Relaxed structures: AgBO2

Films of AgBO2 with (001) faces were cut to different thicknesses. Each has the bulk's composition, and bare surfaces. Indices refer to the conventional cell of the ordered crystal (C2/c). The in-plane lattice was held at the bulk's, and all atoms relaxed.

AgBO2 (C2/c), relaxed in HSE06 (VASP):
{"group": "C2/c", "cell": {"a": 6.193, "b": 8.546, "c": 4.043, "beta": 110.08}, "sites": [["Ag", "4e", 0, 0.1297, 0.75], ["B", "4e", 0, 0.4983, 0.25], ["O", "8f", 0.1297, 0.4104, 0.0666]]}

AgBO2 (C2/c), relaxed in PBEsol (VASP):
{"group": "C2/c", "cell": {"a": 6.176, "b": 8.225, "c": 4.061, "beta": 110.53}, "sites": [["Ag", "4e", 0, 0.1208, 0.75], ["B", "4e", 0, 0.498, 0.25], ["O", "8f", 0.131, 0.4063, 0.0681]]}

AgBO2 (C2/c), relaxed in r2SCAN (VASP):
{"group": "C2/c", "cell": {"a": 6.244, "b": 8.246, "c": 4.047, "beta": 110.52}, "sites": [["Ag", "4e", 0, 0.1244, 0.75], ["B", "4e", 0, 0.4979, 0.25], ["O", "8f", 0.1296, 0.4067, 0.0685]]}

The (001) surface of AgBO2 (C2/c), 3.8 Å film, relaxed in HSE06 (VASP):
8
Lattice="5.2762 -0.1027 0 -1.5457 5.0458 0 0 0 16.2973" pbc="T T F"
O 2.346 1.306 6.685
Ag -0.612 4.849 6.947
B 2.318 2.287 7.512
O 3.155 3.441 7.694
O 1.428 2.632 8.603
B 2.265 3.786 8.786
Ag -0.081 1.326 9.35
O 2.237 4.767 9.613

The (001) surface of AgBO2 (C2/c), 3.8 Å film, relaxed in PBEsol (VASP):
8
Lattice="5.1426 -0.0125 0 -1.4223 4.942 0 0 0 16.2973" pbc="T T F"
O 2.396 1.226 6.744
Ag -0.448 4.729 7.084
B 2.34 2.244 7.542
O 3.162 3.426 7.702
O 1.409 2.63 8.596
B 2.23 3.812 8.756
Ag -0.125 1.339 9.213
O 2.175 4.83 9.554

The (001) surface of AgBO2 (C2/c), 3.8 Å film, relaxed in r2SCAN (VASP):
8
Lattice="5.1714 0.0088 0 -1.4098 4.9755 0 0 0 16.2973" pbc="T T F"
O 2.44 1.25 6.776
Ag -0.386 4.735 7.116
B 2.372 2.275 7.549
O 3.222 3.428 7.75
O 1.399 2.695 8.547
B 2.249 3.849 8.748
Ag -0.164 1.38 9.181
O 2.181 4.874 9.522

The (001) surface of AgBO2 (C2/c), 5.7 Å film, relaxed in HSE06 (VASP):
12
Lattice="5.2762 -0.1027 0 -1.5457 5.0458 0 0 0 18.2053" pbc="T T F"
O 1.973 1.413 6.552
Ag -0.744 4.775 7.007
B 2.151 2.335 7.431
O 3.319 3.059 7.872
O 1.282 2.848 8.462
Ag -0.332 1.58 9.103
B 2.49 3.33 9.103
O 2.622 4.623 9.743
O 2.978 2.607 10.333
B 3.354 3.929 10.774
Ag 1.759 0.998 11.198
O -1.084 4.455 11.653

The (001) surface of AgBO2 (C2/c), 5.7 Å film, relaxed in PBEsol (VASP):
12
Lattice="5.1426 -0.0125 0 -1.4223 4.942 0 0 0 18.2053" pbc="T T F"
O 1.997 1.366 6.575
Ag -0.625 4.709 7.12
B 2.139 2.334 7.425
O 3.293 3.095 7.874
O 1.238 2.869 8.437
Ag -0.247 1.513 9.103
B 2.443 3.351 9.103
O 2.576 4.642 9.768
O 2.923 2.604 10.331
B 3.338 3.923 10.78
Ag 1.718 0.987 11.086
O -0.913 4.337 11.63

The (001) surface of AgBO2 (C2/c), 5.7 Å film, relaxed in r2SCAN (VASP):
12
Lattice="5.1714 0.0088 0 -1.4098 4.9755 0 0 0 18.2053" pbc="T T F"
O 2.019 1.405 6.594
Ag -0.576 4.729 7.126
B 2.165 2.373 7.433
O 3.314 3.13 7.878
O 1.261 2.91 8.442
Ag -0.255 1.533 9.103
B 2.462 3.394 9.103
O 2.599 4.683 9.764
O 2.95 2.648 10.327
B 3.363 3.961 10.772
Ag 1.755 0.975 11.079
O -0.918 4.357 11.611

The (001) surface of AgBO2 (C2/c), 7.6 Å film, relaxed in HSE06 (VASP):
16
Lattice="5.2762 -0.1027 0 -1.5457 5.0458 0 0 0 20.1133" pbc="T T F"
O 2.311 1.233 6.616
Ag -0.501 4.657 7.069
B 2.36 2.198 7.468
O 3.438 3.05 7.928
O 1.412 2.644 8.445
Ag -0.251 1.422 9.078
B 2.553 3.281 9.12
O 2.42 4.584 9.74
O 3.016 2.619 10.374
Ag 1.956 0.837 11.035
B 2.883 3.922 10.994
O -1.252 4.661 11.669
O 1.998 4.152 12.185
B 4.621 -0.042 12.645
Ag 0.66 2.648 13.045
O 4.67 0.924 13.498

The (001) surface of AgBO2 (C2/c), 7.6 Å film, relaxed in PBEsol (VASP):
16
Lattice="5.1426 -0.0125 0 -1.4223 4.942 0 0 0 20.1133" pbc="T T F"
O 2.359 1.146 6.652
Ag -0.356 4.554 7.186
B 2.383 2.154 7.469
O 3.452 3.037 7.927
O 1.409 2.634 8.422
Ag -0.147 1.339 9.087
B 2.552 3.274 9.111
O 2.421 4.582 9.737
O 3 2.6 10.377
Ag 1.848 0.914 11.026
B 2.869 3.909 11.002
O -1.13 4.561 11.692
O 1.969 4.146 12.186
B 4.46 0.086 12.644
Ag 0.634 2.641 12.927
O 4.484 1.095 13.461

The (001) surface of AgBO2 (C2/c), 7.6 Å film, relaxed in r2SCAN (VASP):
16
Lattice="5.1714 0.0088 0 -1.4098 4.9755 0 0 0 20.1133" pbc="T T F"
O 2.465 1.152 6.693
Ag -0.243 4.551 7.217
B 2.462 2.167 7.489
O 3.51 3.066 7.948
O 1.469 2.64 8.423
Ag -0.142 1.342 9.071
B 2.594 3.306 9.116
O 2.442 4.614 9.721
O 3.039 2.649 10.392
Ag 1.861 0.936 11.042
B 2.887 3.957 10.997
O -1.16 4.614 11.69
O 1.971 4.197 12.165
B 4.428 0.12 12.624
Ag 0.553 2.703 12.896
O 4.426 1.135 13.421

The (001) surface of AgBO2 (C2/c), 9.5 Å film, relaxed in HSE06 (VASP):
20
Lattice="5.2762 -0.1027 0 -1.5457 5.0458 0 0 0 22.0214" pbc="T T F"
O 2.079 1.38 6.587
Ag -0.676 4.769 7.051
B 2.19 2.333 7.448
O 3.324 3.106 7.908
O 1.276 2.826 8.44
Ag -0.321 1.536 9.125
B 2.472 3.349 9.12
O 2.477 4.635 9.797
O 2.887 2.598 10.332
Ag 1.892 0.789 11.011
B 2.911 3.899 11.011
O -1.121 4.381 11.689
O 2.084 4.114 12.224
Ag 0.566 2.711 12.896
B 3.32 4.472 12.901
O -0.236 0.822 13.582
O 3.786 3.719 14.113
B 0.489 0.078 14.574
Ag 2.636 2.063 14.971
O 1.374 0.446 15.434

The (001) surface of AgBO2 (C2/c), 9.5 Å film, relaxed in PBEsol (VASP):
20
Lattice="5.1426 -0.0125 0 -1.4223 4.942 0 0 0 22.0214" pbc="T T F"
O 2.106 1.302 6.616
Ag -0.558 4.678 7.162
B 2.185 2.297 7.445
O 3.304 3.113 7.903
O 1.244 2.811 8.42
Ag -0.244 1.463 9.135
B 2.435 3.353 9.11
O 2.429 4.647 9.791
O 2.849 2.602 10.333
Ag 1.786 0.863 11.011
B 2.873 3.91 11.011
O -1.018 4.305 11.688
O 2.043 4.135 12.231
Ag 0.651 2.65 12.886
B 3.29 4.484 12.911
O -0.237 0.849 13.602
O 3.759 3.715 14.119
B 0.516 0.085 14.577
Ag 2.616 2.058 14.86
O 1.452 0.434 15.405

The (001) surface of AgBO2 (C2/c), 9.5 Å film, relaxed in r2SCAN (VASP):
20
Lattice="5.1714 0.0088 0 -1.4098 4.9755 0 0 0 22.0214" pbc="T T F"
O 2.162 1.337 6.652
Ag -0.485 4.701 7.193
B 2.23 2.337 7.463
O 3.337 3.155 7.926
O 1.275 2.857 8.421
Ag -0.258 1.498 9.136
B 2.456 3.404 9.119
O 2.447 4.697 9.789
O 2.862 2.657 10.344
Ag 1.811 0.868 11.011
B 2.892 3.964 11.011
O -1.03 4.342 11.677
O 2.065 4.19 12.232
Ag 0.638 2.685 12.885
B 3.311 4.537 12.903
O 4.923 0.847 13.601
O 3.792 3.758 14.096
B 0.513 0.063 14.558
Ag 2.667 2.034 14.828
O 1.457 0.402 15.369
